Relaxed structures: Fe4CoO5

Shear strain was applied to Fe4CoO5 between [110] and [001]. The strain is the decrease of the right angle between them, in hundredths of a radian. Indices refer to the conventional cell of the ordered crystal (I4/mmm). On the cubic axes of the simpler crystal in which Fe and Co aren't told apart, [001] is of the type <100> and [110] is of the type <100>. Only the atoms relaxed in the strained cells.

Fe4CoO5 (I4/mmm), +4.5% shear strain between [110] and [001], spin-polarized, relaxed in PBEsol (Quantum ESPRESSO) (doubtful: the cells may differ in a second way, such as a distortion that only some of them made, so their differences needn't come from the stated change):
{"group": "C2/m", "cell": {"a": 4.23, "b": 4.229, "c": 10.732, "beta": 98.78}, "sites": [["Co", "2b", 0, 0.5, 0], ["Fe", "4i", 0.1013, 0, 0.1922], ["Fe", "4i", 0.161, 0.5, 0.4128], ["O", "2a", 0, 0, 0], ["O", "4i", 0.0977, 0.5, 0.2004], ["O", "4i", 0.158, 0, 0.39]]}
